Relaxed structures: HfZr3O8

In HfZr3O8, one Zr atom in 6 (site 1 of 2) was replaced by Y or Sn. All runs used one cell of 24 atoms, in which the atoms and the lattice relaxed.

Y substituting for Zr (site 1 of 2) in HfZr3O8 (Pmm2), 1 in 6, spin-polarized, relaxed in PBEsol (VASP):
24
Lattice="-3.6123 0.0038 -5.1592 3.6123 0.0038 -5.1592 0 -7.2441 0.0052" pbc="T T T"
O -0.123 -5.463 -8.904
O 0.028 -1.802 -8.718
Zr -1.806 -1.802 -7.71
Zr 1.806 -1.817 -7.72
O -1.806 -7.198 -6.733
O -1.806 -3.637 -6.69
O 1.806 -3.517 -6.596
O 1.806 -0.093 -6.612
O -0.019 -5.43 -6.232
O -0.113 -1.79 -6.132
Hf 0.015 -7.201 -5.164
Hf 3.597 -7.201 -5.164
Zr 0.013 -3.631 -5.156
Zr 3.599 -3.631 -5.156
O -1.806 -0.009 -4.186
O -1.806 -3.62 -4.123
O 1.806 -3.524 -4.078
O 1.806 -0.143 -4.146
O 0.123 -5.467 -3.745
O -0.028 -1.806 -3.559
Y -1.806 -5.433 -2.611
Zr 1.806 -5.397 -2.578
O 0.019 -5.434 -1.073
O 0.113 -1.794 -0.973

Sn substituting for Zr (site 1 of 2) in HfZr3O8 (Pmm2), 1 in 6, relaxed in PBEsol (VASP):
24
Lattice="-3.6073 0.0007 -5.1985 3.6073 0.0007 -5.1985 0 -7.1107 0.001" pbc="T T T"
O -0.021 -1.754 -8.862
O 0.018 -5.353 -8.803
Zr -1.804 -5.34 -7.729
O 1.804 -6.999 -6.751
O 1.804 -3.661 -6.764
O -1.804 -3.474 -6.755
O -1.804 -0.084 -6.748
O -0.188 -5.343 -6.163
O 0.157 -1.766 -6.25
Zr 0.004 -3.549 -5.204
Hf 0.005 -0.007 -5.192
Hf 3.603 -0.007 -5.192
O 1.804 -7.049 -4.181
O 1.804 -3.612 -4.164
O -1.804 -3.477 -4.165
O -1.804 -0.077 -4.186
O 0.021 -1.755 -3.663
O -0.018 -5.354 -3.604
Sn -1.804 -5.338 -2.688
Zr 1.804 -1.773 -2.664
Zr -1.804 -1.769 -2.607
O -0.157 -1.766 -1.051
O 0.188 -5.344 -0.965
Zr -0.004 -3.55 -0.006
